Crystal record: Y2ScGaN4 (Pmm2)

Y2ScGaN4 was built from Y2ScInN4 (Pmm2; itself made from ScN by substitution) by replacing In by Ga.

Method
VASP relaxed the cell in HSE06, with PBE PAW potentials (N, Sc_sv, Ga_d, Y_sv), a 520 eV cutoff, Gaussian smearing of 0.02 eV, 25% exact exchange screened at 0.2 1/Å, and energies, forces and stresses corrected to twice the k-points along each axis by r2SCAN's change. A copy was also relaxed with r2SCAN (VASP) and the machine-learned potential PET-OMat-S.

Computing times, on virtual CPUs of a shared Intel Xeon server
Method | k-points | One run
HSE06 (VASP) | 5×3×3 | 6 min on 12 CPUs
r2SCAN (VASP) | 7×5×4 | 2.7 min on 1 CPU
revTPSS (VASP) | 7×5×4 | 5.6 min on 1 CPU
HSEsol (VASP) | 4×3×2 | 3.1 min on 8 CPUs
PET-OMat-S | n/a | under 1 s on 1 CPU
One run is the wall time to compute the 8-atom cell from scratch, at fixed geometry with those k-points, plus any analysis of its bands, orbitals and charges, which differs between methods. Semilocal runs correct the energies, forces and stresses of HSE06 (VASP) for a coarse k-mesh, and a single run's time leaves them out.

A machine-learned potential finds that this structure, once disturbed, distorts and gains at least 11 meV per atom. The HSE06 k-mesh is coarse, which can put its gap about 0.05 eV off.

Structure
The crystal is orthorhombic (Pmm2). Its primitive cell in POSCAR format:
Y2ScGaN4
1.0
3.2571 0 0
0 4.7444 0
0 0 6.4818
N Sc Y Ga
4 1 2 1
Direct
0 0.5 0.4842
0 0.5 0.0114
0.5 0 0.2729
0.5 0 0.7341
0.5 0.5 0.2566
0 0 0.0085
0.5 0.5 0.7365
0 0 0.4959

Properties
Property | Method and value
Band gap (eV) | HSE06 gives 1.61, r2SCAN gives 1.00
Formation energy (eV/atom) | HSE06 gives −1.398, r2SCAN gives −1.504, PET-OMat-S gives −1.301
Volume per atom (Å³) | HSE06 gives 12.52, r2SCAN gives 12.66, PET-OMat-S gives 12.82
Harmonic-mean electron mass (m_e) | r2SCAN gives 0.279

In HSE06 the gap is direct; the valence edge is mainly N p; the conduction edge is mainly Y d and Sc d. Local-orbital LDA in the program SIESTA disagrees on the band gap, giving 0.44 eV. LDA in the program GPAW disagrees on the band gap, giving 0.47 eV. RPA@r2SCAN in the program VASP has no result, as it didn't converge within the allowed steps.

Stability
At 0 K, PET-OMat-S finds it unstable, with imaginary vibration at the zone centre (down to 185i cm⁻¹).